Crystal record: Ag9Cu (P4/m)

The starting structure is a calculated one from the Open Quantum Materials Database.

The geometry is from r2SCAN (VASP, 500 eV cutoff) under symmetry constraints. Values from PBEsol (VASP) and the machine-learned potential PET-OMAD-S follow a separate relaxation.

Computing times, on virtual CPUs of a shared AMD EPYC server
Method | k-points | One run
r2SCAN (VASP) | 5×5×8 | not given
r2SCAN (GPAW) | 5×5×8 | 14 min on 8 CPUs
PBEsol (VASP) | 5×5×8 | not given
TPSS (VASP) | 5×5×8 | not given
HSE06 (VASP) | 6×6×8 | not given
PET-OMAD-S | n/a | under 1 s on 1 CPU
One run is the wall time to compute the 10-atom cell from scratch, at fixed geometry with those k-points, plus any analysis of its bands, orbitals and charges, which differs between methods. HSE06 (VASP) takes its exact exchange from every second k-point along each axis.

The density of states is a broadened average over interpolated bands, and can be 20% or more from the value at the Fermi level itself.

The crystal is tetragonal (P4/m). Its primitive cell in POSCAR format:
Ag9Cu
1.0
0 0 6.4385
-6.4385 0 0
0 -4.0424 0
Cu Ag
1 9
Direct
0 0 0
0.5 0.5 0.5
0.1979 0.3931 0
0.8021 0.6069 0
0.6069 0.1979 0
0.3931 0.8021 0
0.0967 0.706 0.5
0.9033 0.294 0.5
0.294 0.0967 0.5
0.706 0.9033 0.5

Property | r2SCAN | PBEsol | PET-OMAD-S
Formation energy (eV/atom) | 0.035 | 0.030 | 0.032
Volume per atom (Å³) | 16.76 | 16.14 | 16.12
Bulk modulus (GPa) | n/a | n/a | 118
Density of states at E_F (states/eV per atom) | 0.26 | 0.26 | n/a
Highest phonon at Γ (cm⁻¹) | n/a | 182 | 180

It has no band gap in r2SCAN, and the states at the Fermi level are mainly Ag p, Ag d and Ag s. It has none in HSE06 either. The tight-binding model GFN1-xTB disagrees on the volume per atom, giving 18.45 Å³.

At 0 K, PBEsol finds no imaginary vibration at the zone centre. In r2SCAN it is unstable against its elements.